Relaxed structures: WMo3S8

Sheets with different numbers of (100) layers were taken from layered WMo3S8, stacked as in the bulk. Indices refer to the conventional cell of the ordered crystal (Cm). On the hexagonal axes of the simpler crystal in which Mo and W aren't told apart, (100) is of the type {0001}. Each sheet stands free in vacuum, and its atoms and in-plane lattice relaxed.

A sheet of WMo3S8 (Cm), 1 layer, relaxed in PBE+D3(BJ) (GPAW):
12
Lattice="10.9252 0 0 0 3.1543 0 0 0 16.1364" pbc="T T F"
S 3.646 0 6.501
S 9.101 0 6.497
S 0.909 1.577 6.497
S 6.374 1.577 6.5
Mo 5.465 0 8.069
W 10.918 0 8.069
Mo 2.738 1.577 8.069
Mo 8.192 1.577 8.069
S 3.646 0 9.638
S 9.101 0 9.642
S 0.909 1.577 9.641
S 6.374 1.577 9.638

A sheet of WMo3S8 (Cm), 2 layers, relaxed in PBE+D3(BJ) (GPAW):
24
Lattice="10.9231 0 0 0 3.1537 0 0 0 22.1308" pbc="T T F"
S 3.647 0 6.482
S 9.1 0 6.477
S 0.911 1.577 6.477
S 6.375 1.577 6.482
W 10.917 0 8.049
Mo 5.466 0 8.052
Mo 2.74 1.577 8.05
Mo 8.192 1.577 8.05
S 3.647 0 9.616
S 9.102 0 9.619
S 0.91 1.577 9.617
S 6.375 1.577 9.617
S 1.821 0 12.516
S 7.284 0 12.516
S 4.556 1.577 12.517
S 10.011 1.577 12.513
Mo 3.649 0 14.084
Mo 9.102 0 14.083
W 0.904 1.577 14.084
Mo 6.375 1.577 14.083
S 1.82 0 15.656
S 7.284 0 15.651
S 4.557 1.577 15.652
S 10.01 1.577 15.655
